Relaxed structures: CsLiZrF6

The Li and Zr atoms of CsLiZrF6 were arranged in different patterns on the sites that they share. All patterns used one cell of 18 atoms with 4 of these sites, and the atoms and the lattice relaxed.

CsLiZrF6 (P312), relaxed in PBEsol (VASP):
{"group": "P312", "cell": {"a": 5.471, "c": 6.395}, "sites": [["Cs", "1a", 0, 0, 0], ["F", "6l", 0.3959, 0.006, 0.3209], ["Li", "1d", "1/3", "2/3", 0.5], ["Zr", "1f", "2/3", "1/3", 0.5]]}

CsLiZrF6 (P-31c), relaxed in PBEsol (VASP):
{"group": "P-31c", "cell": {"a": 5.471, "c": 12.783}, "sites": [["Cs", "2b", 0, 0, 0], ["F", "12i", 0.0059, 0.3958, 0.6604], ["Li", "2c", "1/3", "2/3", 0.25], ["Zr", "2d", "1/3", "2/3", 0.75]]}

CsLiZrF6 (P-31c), relaxed in r2SCAN (VASP):
{"group": "P-31c", "cell": {"a": 5.437, "c": 12.976}, "sites": [["Cs", "2b", 0, 0, 0], ["F", "12i", 0.0028, 0.3933, 0.6618], ["Li", "2c", "1/3", "2/3", 0.25], ["Zr", "2d", "1/3", "2/3", 0.75]]}
